Relaxed structures: Ge3Si5

Biaxial strain was applied to Ge3Si5 in the (110) plane. Positive strain is tensile. Indices refer to the conventional cell of the ordered crystal (P-4m2). On the cubic axes of the simpler crystal in which Si and Ge aren't told apart, (110) is of the type {100}. The atoms and the rest of the lattice relaxed, so that the only stress is the imposed one.

Ge3Si5 (P-4m2), relaxed in rev-vdW-DF2 (VASP):
{"group": "P-4m2", "cell": {"a": 3.937, "c": 11.099}, "sites": [["Ge", "1a", 0, 0, 0], ["Ge", "2f", 0.5, 0.5, 0.2528], ["Si", "1d", 0, 0, 0.5], ["Si", "2g", 0, 0.5, 0.3798], ["Si", "2g", 0, 0.5, 0.8736]]}

Ge3Si5 (P-4m2), +1.2% biaxial strain in the (110) plane, relaxed in PBEsol (Quantum ESPRESSO):
{"group": "C222", "cell": {"a": 5.467, "b": 5.584, "c": 11.126}, "sites": [["Ge", "2a", 0, 0, 0], ["Ge", "4j", 0, 0.5, 0.2521], ["Si", "2d", 0, 0, 0.5], ["Si", "4k", 0.25, 0.25, 0.3787], ["Si", "4k", 0.25, 0.25, 0.8739]]}

Ge3Si5 (P-4m2), +1.2% biaxial strain in the (110) plane, relaxed in rev-vdW-DF2 (VASP):
{"group": "C222", "cell": {"a": 5.517, "b": 5.635, "c": 11.232}, "sites": [["Ge", "2a", 0, 0, 0], ["Ge", "4j", 0, 0.5, 0.2528], ["Si", "2d", 0, 0, 0.5], ["Si", "4k", 0.25, 0.25, 0.3798], ["Si", "4k", 0.25, 0.25, 0.8735]]}

Ge3Si5 (P-4m2), +1.2% biaxial strain in the (110) plane, relaxed in r2SCAN (VASP):
{"group": "C222", "cell": {"a": 5.475, "b": 5.588, "c": 11.146}, "sites": [["Ge", "2a", 0, 0, 0], ["Ge", "4j", 0, 0.5, 0.252], ["Si", "2d", 0, 0, 0.5], ["Si", "4k", 0.25, 0.25, 0.3786], ["Si", "4k", 0.25, 0.25, 0.8739]]}

Ge3Si5 (P-4m2), +2.4% biaxial strain in the (110) plane, relaxed in PBEsol (Quantum ESPRESSO):
{"group": "C222", "cell": {"a": 5.415, "b": 5.65, "c": 11.258}, "sites": [["Ge", "2a", 0, 0, 0], ["Ge", "4j", 0, 0.5, 0.2521], ["Si", "2d", 0, 0, 0.5], ["Si", "4k", 0.25, 0.25, 0.3787], ["Si", "4k", 0.25, 0.25, 0.8739]]}

Ge3Si5 (P-4m2), +2.4% biaxial strain in the (110) plane, relaxed in rev-vdW-DF2 (VASP):
{"group": "C222", "cell": {"a": 5.466, "b": 5.702, "c": 11.365}, "sites": [["Ge", "2a", 0, 0, 0], ["Ge", "4j", 0, 0.5, 0.2528], ["Si", "2d", 0, 0, 0.5], ["Si", "4k", 0.25, 0.25, 0.3798], ["Si", "4k", 0.25, 0.25, 0.8735]]}

Ge3Si5 (P-4m2), +2.4% biaxial strain in the (110) plane, relaxed in r2SCAN (VASP):
{"group": "C222", "cell": {"a": 5.428, "b": 5.654, "c": 11.278}, "sites": [["Ge", "2a", 0, 0, 0], ["Ge", "4j", 0, 0.5, 0.252], ["Si", "2d", 0, 0, 0.5], ["Si", "4k", 0.25, 0.25, 0.3786], ["Si", "4k", 0.25, 0.25, 0.8739]]}

Ge3Si5 (P-4m2), +3.6% biaxial strain in the (110) plane, relaxed in PBEsol (Quantum ESPRESSO):
{"group": "C222", "cell": {"a": 5.35, "b": 5.716, "c": 11.39}, "sites": [["Ge", "2a", 0, 0, 0], ["Ge", "4j", 0, 0.5, 0.2521], ["Si", "2d", 0, 0, 0.5], ["Si", "4k", 0.25, 0.25, 0.3788], ["Si", "4k", 0.25, 0.25, 0.874]]}

Ge3Si5 (P-4m2), +3.6% biaxial strain in the (110) plane, relaxed in rev-vdW-DF2 (VASP):
{"group": "C222", "cell": {"a": 5.414, "b": 5.768, "c": 11.498}, "sites": [["Ge", "2a", 0, 0, 0], ["Ge", "4j", 0, 0.5, 0.2528], ["Si", "2d", 0, 0, 0.5], ["Si", "4k", 0.25, 0.25, 0.3798], ["Si", "4k", 0.25, 0.25, 0.8735]]}

Ge3Si5 (P-4m2), +3.6% biaxial strain in the (110) plane, relaxed in r2SCAN (VASP):
{"group": "C222", "cell": {"a": 5.38, "b": 5.721, "c": 11.41}, "sites": [["Ge", "2a", 0, 0, 0], ["Ge", "4j", 0, 0.5, 0.252], ["Si", "2d", 0, 0, 0.5], ["Si", "4k", 0.25, 0.25, 0.3786], ["Si", "4k", 0.25, 0.25, 0.8739]]}

Ge3Si5 (P-4m2), +3.6% biaxial strain in the (110) plane, other dimensions held, relaxed in PBEsol (Quantum ESPRESSO):
{"group": "C222", "cell": {"a": 5.518, "b": 5.716, "c": 11.39}, "sites": [["Ge", "2a", 0, 0, 0], ["Ge", "4j", 0, 0.5, 0.2521], ["Si", "2d", 0, 0, 0.5], ["Si", "4k", 0.25, 0.25, 0.3788], ["Si", "4k", 0.25, 0.25, 0.8739]]}

Ge3Si5 (P-4m2), +3.6% biaxial strain in the (110) plane, other dimensions held, relaxed in rev-vdW-DF2 (VASP):
{"group": "C222", "cell": {"a": 5.568, "b": 5.768, "c": 11.498}, "sites": [["Ge", "2a", 0, 0, 0], ["Ge", "4j", 0, 0.5, 0.2528], ["Si", "2d", 0, 0, 0.5], ["Si", "4k", 0.25, 0.25, 0.3798], ["Si", "4k", 0.25, 0.25, 0.8735]]}

Ge3Si5 (P-4m2), +3.6% biaxial strain in the (110) plane, other dimensions held, relaxed in r2SCAN (VASP):
{"group": "C222", "cell": {"a": 5.522, "b": 5.721, "c": 11.41}, "sites": [["Ge", "2a", 0, 0, 0], ["Ge", "4j", 0, 0.5, 0.2521], ["Si", "2d", 0, 0, 0.5], ["Si", "4k", 0.25, 0.25, 0.3787], ["Si", "4k", 0.25, 0.25, 0.8739]]}
